Relaxed structures: VFe

Films of VFe with (110) faces were cut to different thicknesses. Each has the bulk's composition, and bare surfaces. The in-plane lattice was held at the bulk's, and all atoms relaxed.

VFe (Pm-3m), spin-polarized, relaxed in PBEsol (GPAW):
{"group": "Pm-3m", "cell": {"a": 2.85}, "sites": [["Fe", "1a", 0, 0, 0], ["V", "1b", 0.5, 0.5, 0.5]]}

VFe (Pm-3m), spin-polarized, relaxed in AM05 (SIESTA):
{"group": "Pm-3m", "cell": {"a": 2.841}, "sites": [["Fe", "1a", 0, 0, 0], ["V", "1b", 0.5, 0.5, 0.5]]}

The (110) surface of VFe (Pm-3m), 6.0 Å film, spin-polarized, relaxed in PBEsol (GPAW):
6
Lattice="2.8496 0 0 0 4.0299 0 0 0 17.0138" pbc="T T F"
V 1.425 0 6.443
Fe 0 2.015 6.672
Fe 0 0 8.507
V 1.425 2.015 8.507
Fe 0 2.015 10.341
V 1.425 0 10.571

The (110) surface of VFe (Pm-3m), 8.0 Å film, spin-polarized, relaxed in PBEsol (GPAW):
8
Lattice="2.8496 0 0 0 4.0299 0 0 0 19.0207" pbc="T T F"
V 1.425 0 6.44
Fe 0 2.015 6.689
Fe 0 0 8.491
V 1.425 2.015 8.481
V 1.425 0 10.539
Fe 0 2.015 10.53
Fe 0 0 12.332
V 1.425 2.015 12.58

The (110) surface of VFe (Pm-3m), 8.0 Å film, spin-polarized, relaxed in AM05 (SIESTA):
8
Lattice="2.8407 0 0 0 4.0173 0 0 0 19.0207" pbc="T T F"
V 1.42 0 6.443
Fe 0 2.009 6.701
Fe 0 0 8.501
V 1.42 2.009 8.477
V 1.42 0 10.543
Fe 0 2.009 10.52
Fe 0 0 12.32
V 1.42 2.009 12.577
